Relaxed structures: K2CuAuCl6

In K2CuAuCl6, every Cl atom was replaced by F, Br or I. Each began in the structure of K2CuAuCl6, and the atoms and the lattice relaxed within its symmetry.

K2CuAuCl6 (I4/mmm), unstable to distortion according to a learned potential, relaxed in r2SCAN (VASP):
{"group": "I4/mmm", "cell": {"a": 6.995, "c": 10.515}, "sites": [["Au", "2b", 0, 0, 0.5], ["Cl", "4e", 0, 0, 0.2087], ["Cl", "8h", 0.2384, 0.2384, 0.5], ["Cu", "2a", 0, 0, 0], ["K", "4d", 0, 0.5, 0.25]]}

K2CuAuCl6 (I4/mmm), unstable to distortion according to a learned potential, relaxed in LDA (GPAW):
{"group": "I4/mmm", "cell": {"a": 6.797, "c": 9.994}, "sites": [["Au", "2b", 0, 0, 0.5], ["Cl", "4e", 0, 0, 0.2195], ["Cl", "8h", 0.2468, 0.2468, 0.5], ["Cu", "2a", 0, 0, 0], ["K", "4d", 0, 0.5, 0.25]]}

K2CuAuF6 (I4/mmm), relaxed in PBEsol (VASP):
{"group": "I4/mmm", "cell": {"a": 5.838, "c": 8.931}, "sites": [["Au", "2b", 0, 0, 0.5], ["Cu", "2a", 0, 0, 0], ["F", "4e", 0, 0, 0.2113], ["F", "8h", 0.2481, 0.2481, 0], ["K", "4d", 0, 0.5, 0.25]]}

K2CuAuF6 (I4/mmm), relaxed in LDA (GPAW):
{"group": "I4/mmm", "cell": {"a": 5.795, "c": 8.471}, "sites": [["Au", "2b", 0, 0, 0.5], ["Cu", "2a", 0, 0, 0], ["F", "4e", 0, 0, 0.2227], ["F", "8h", 0.2405, 0.2405, 0], ["K", "4d", 0, 0.5, 0.25]]}

K2CuAuBr6 (I4/mmm), unstable to distortion according to a learned potential, relaxed in PBEsol (VASP):
{"group": "I4/mmm", "cell": {"a": 7.365, "c": 10.884}, "sites": [["Au", "2b", 0, 0, 0.5], ["Br", "4e", 0, 0, 0.2119], ["Br", "8h", 0.239, 0.239, 0.5], ["Cu", "2a", 0, 0, 0], ["K", "4d", 0, 0.5, 0.25]]}

K2CuAuBr6 (I4/mmm), unstable to distortion according to a learned potential, relaxed in LDA (GPAW):
{"group": "I4/mmm", "cell": {"a": 7.227, "c": 10.543}, "sites": [["Au", "2b", 0, 0, 0.5], ["Br", "4e", 0, 0, 0.2196], ["Br", "8h", 0.2448, 0.2448, 0.5], ["Cu", "2a", 0, 0, 0], ["K", "4d", 0, 0.5, 0.25]]}

K2CuAuI6 (I4/mmm), unstable to distortion according to a learned potential, relaxed in PBEsol (VASP):
{"group": "I4/mmm", "cell": {"a": 7.964, "c": 11.606}, "sites": [["Au", "2b", 0, 0, 0.5], ["Cu", "2a", 0, 0, 0], ["I", "4e", 0, 0, 0.2134], ["I", "8h", 0.2373, 0.2373, 0.5], ["K", "4d", 0, 0.5, 0.25]]}

K2CuAuI6 (I4/mmm), unstable to distortion according to a learned potential, relaxed in LDA (GPAW):
{"group": "I4/mmm", "cell": {"a": 7.832, "c": 11.321}, "sites": [["Au", "2b", 0, 0, 0.5], ["Cu", "2a", 0, 0, 0], ["I", "4e", 0, 0, 0.2192], ["I", "8h", 0.2417, 0.2417, 0.5], ["K", "4d", 0, 0.5, 0.25]]}

K2CuAuBr6 (I4/mmm), held on the lattice of K2CuAuCl6, relaxed in r2SCAN (VASP):
{"group": "I4/mmm", "cell": {"a": 6.995, "c": 10.52}, "sites": [["Au", "2b", 0, 0, 0.5], ["Br", "4e", 0, 0, 0.2274], ["Br", "8h", 0.2497, 0.2497, 0.5], ["Cu", "2a", 0, 0, 0], ["K", "4d", 0, 0.5, 0.25]]}

K2CuAuBr6 (I4/mmm), held on the lattice of K2CuAuCl6, relaxed in PBEsol (VASP):
{"group": "I4/mmm", "cell": {"a": 6.937, "c": 10.416}, "sites": [["Au", "2b", 0, 0, 0.5], ["Br", "4e", 0, 0, 0.2306], ["Br", "8h", 0.2484, 0.2484, 0], ["Cu", "2a", 0, 0, 0], ["K", "4d", 0, 0.5, 0.25]]}

K2CuAuBr6 (I4/mmm), held on the lattice of K2CuAuCl6, relaxed in LDA (GPAW):
{"group": "I4/mmm", "cell": {"a": 6.798, "c": 10.009}, "sites": [["Au", "2b", 0, 0, 0.5], ["Br", "4e", 0, 0, 0.2419], ["Br", "8h", 0.2426, 0.2426, 0], ["Cu", "2a", 0, 0, 0], ["K", "4d", 0, 0.5, 0.25]]}
